Relaxed structures: Ba2SrIn

One point defect at a time was put into Ba2SrIn: Sr vacancy; Ba-on-In antisite; C interstitial. The perfect cell has 32 atoms. Its lattice was held, and the atoms relaxed.

Ba2SrIn (P4mm), relaxed in r2SCAN:
{"group": "P4mm", "cell": {"a": 4.224, "c": 11.188}, "sites": [["Ba", "1a", 0, 0, 0.0046], ["Ba", "1b", 0.5, 0.5, 0.6661], ["In", "1b", 0.5, 0.5, 0.1953], ["Sr", "1a", 0, 0, 0.3584]]}

Ba2SrIn (P4mm), relaxed in PBEsol:
{"group": "P4mm", "cell": {"a": 4.151, "c": 10.587}, "sites": [["Ba", "1a", 0, 0, 0.9977], ["Ba", "1b", 0.5, 0.5, 0.6691], ["In", "1b", 0.5, 0.5, 0.1932], ["Sr", "1a", 0, 0, 0.3644]]}

A neutral Sr vacancy in Ba2SrIn (P4mm), 32-atom cell, relaxed in r2SCAN:
{"group": "I4mm", "cell": {"a": 11.948, "c": 22.377}, "sites": [["Ba", "2a", 0, 0, 0.4744], ["Ba", "2a", 0, 0, 0.9985], ["Ba", "4b", 0, 0.5, 0.0016], ["Ba", "8c", 0.2493, 0.2493, 0.4985], ["Ba", "8d", 0, 0.246, 0.667], ["Ba", "8d", 0, 0.2492, 0.1695], ["In", "8d", 0, 0.2574, 0.9036], ["In", "8d", 0, 0.2637, 0.401], ["Sr", "2a", 0, 0, 0.8249], ["Sr", "4b", 0, 0.5, 0.317], ["Sr", "8c", 0.2494, 0.2494, 0.3225]]}

A neutral Sr vacancy in Ba2SrIn (P4mm), 32-atom cell, relaxed in PBEsol:
{"group": "I4mm", "cell": {"a": 11.74, "c": 21.175}, "sites": [["Ba", "2a", 0, 0, 0.0059], ["Ba", "2a", 0, 0, 0.4961], ["Ba", "4b", 0, 0.5, 0.4981], ["Ba", "8c", 0.2484, 0.2484, 0.5004], ["Ba", "8d", 0, 0.2494, 0.1717], ["Ba", "8d", 0, 0.2509, 0.6649], ["In", "8d", 0, 0.2367, 0.3967], ["In", "8d", 0, 0.2457, 0.9048], ["Sr", "2a", 0, 0, 0.8175], ["Sr", "4b", 0, 0.5, 0.3199], ["Sr", "8c", 0.2468, 0.2468, 0.8185]]}

A neutral Ba-on-In antisite in Ba2SrIn (P4mm), 32-atom cell, relaxed in r2SCAN:
{"group": "I4mm", "cell": {"a": 11.948, "c": 22.377}, "sites": [["Ba", "2a", 0, 0, 0.167], ["Ba", "2a", 0, 0, 0.403], ["Ba", "2a", 0, 0, 0.6666], ["Ba", "4b", 0, 0.5, 0.1629], ["Ba", "8c", 0.2493, 0.2493, 0.1668], ["Ba", "8d", 0, 0.2476, 0.9959], ["Ba", "8d", 0, 0.2693, 0.5063], ["In", "2a", 0, 0, 0.902], ["In", "4b", 0, 0.5, 0.4047], ["In", "8c", 0.2366, 0.2366, 0.4033], ["Sr", "8d", 0, 0.2472, 0.8229], ["Sr", "8d", 0, 0.2745, 0.3119]]}

A neutral Ba-on-In antisite in Ba2SrIn (P4mm), 32-atom cell, relaxed in PBEsol:
{"group": "I4mm", "cell": {"a": 11.74, "c": 21.175}, "sites": [["Ba", "2a", 0, 0, 0.1646], ["Ba", "2a", 0, 0, 0.4067], ["Ba", "2a", 0, 0, 0.6651], ["Ba", "4b", 0, 0.5, 0.1624], ["Ba", "8c", 0.2499, 0.2499, 0.6649], ["Ba", "8d", 0, 0.249, 0.9995], ["Ba", "8d", 0, 0.2674, 0.5087], ["In", "2a", 0, 0, 0.9039], ["In", "4b", 0, 0.5, 0.4047], ["In", "8c", 0.2382, 0.2382, 0.4042], ["Sr", "8d", 0, 0.248, 0.8199], ["Sr", "8d", 0, 0.2697, 0.3098]]}

A neutral C interstitial in Ba2SrIn (P4mm), 32-atom cell, relaxed in r2SCAN:
{"group": "I4mm", "cell": {"a": 11.948, "c": 22.377}, "sites": [["Ba", "2a", 0, 0, 0.2426], ["Ba", "2a", 0, 0, 0.7497], ["Ba", "4b", 0, 0.5, 0.2456], ["Ba", "8c", 0.2485, 0.2485, 0.2448], ["Ba", "8d", 0, 0.2244, 0.919], ["Ba", "8d", 0, 0.2543, 0.4159], ["C", "2a", 0, 0, 0.9427], ["In", "8d", 0, 0.2497, 0.6519], ["In", "8d", 0, 0.2498, 0.1482], ["Sr", "2a", 0, 0, 0.0591], ["Sr", "2a", 0, 0, 0.5706], ["Sr", "4b", 0, 0.5, 0.0698], ["Sr", "8c", 0.2472, 0.2472, 0.5699]]}

A neutral C interstitial in Ba2SrIn (P4mm), 32-atom cell, relaxed in PBEsol:
{"group": "I4mm", "cell": {"a": 11.74, "c": 21.175}, "sites": [["Ba", "2a", 0, 0, 0.2474], ["Ba", "2a", 0, 0, 0.754], ["Ba", "4b", 0, 0.5, 0.2495], ["Ba", "8c", 0.2485, 0.2485, 0.2481], ["Ba", "8d", 0, 0.227, 0.9159], ["Ba", "8d", 0, 0.2515, 0.4149], ["C", "2a", 0, 0, 0.937], ["In", "8d", 0, 0.2507, 0.1501], ["In", "8d", 0, 0.2508, 0.653], ["Sr", "2a", 0, 0, 0.0588], ["Sr", "2a", 0, 0, 0.5688], ["Sr", "4b", 0, 0.5, 0.0666], ["Sr", "8c", 0.2476, 0.2476, 0.5671]]}
